Monoclinic KAuCdTe2 from first principles

KAuCdTe2 was derived from KAuCdSe2 (P2/c) by replacing Se by Te.

How was it computed?
The geometry is from r2SCAN (VASP, 450 eV cutoff) under symmetry constraints. Single-point runs followed with the hybrid HSE06 (VASP). Values from PBEsol (GPAW) follow a separate relaxation.

Computing times, on virtual CPUs of a shared Intel Xeon server
Method | k-points | One run
r2SCAN (VASP) | 4×5×4 | not given
PBEsol (GPAW) | 4×5×4 | 5.8 min on 2 CPUs
r2SCAN+rVV10 (VASP) | 4×5×4 | not given
mBEEF (VASP) | 4×5×4 | not given
HSE06 (VASP) | 2×3×2 | not given
N12-SX (VASP) | 2×3×2 | not given
One run is the wall time to compute the 10-atom cell from scratch, at fixed geometry with those k-points, plus any analysis of its bands, orbitals and charges, which differs between methods.

Spin-orbit coupling is left out of the properties listed below, though the crystal holds Te.

Where are the atoms?
data_KAuCdTe2
_symmetry_space_group_name_H-M 'P2/c'
_symmetry_Int_Tables_number 13
_cell_length_a 7.529
_cell_length_b 6.17
_cell_length_c 7.795
_cell_angle_alpha 90
_cell_angle_beta 105
_cell_angle_gamma 90
loop_
_atom_site_label
_atom_site_fract_x
_atom_site_fract_y
_atom_site_fract_z
K1 0 0.6904 0.25
Te1 0.2549 0.1982 0.4395
Cd1 0.5 0.0055 0.75
Au1 0.5 0.5 0

Cd has 4 Te at 2.89 to 2.93 Å.

What does the calculation predict?
Band gap (eV): r2SCAN gives 1.97, HSE06 gives 2.37, PBEsol gives 1.43
Formation energy (eV/atom): r2SCAN gives −0.652, PBEsol gives −0.466
Volume per atom (Å³): r2SCAN gives 34.98, PBEsol gives 33.42
Bulk modulus (GPa): r2SCAN gives 17, PBEsol gives 16
Harmonic-mean electron mass (m_e): r2SCAN gives 0.418, PBEsol gives 0.336
Harmonic-mean hole mass (m_e): r2SCAN gives 0.61, PBEsol gives 0.53

In r2SCAN the gap is indirect; the valence edge is mainly Te p and Au d.

What is known of its stability?
At 0 K, PBEsol finds a vibration that is very soft or unstable.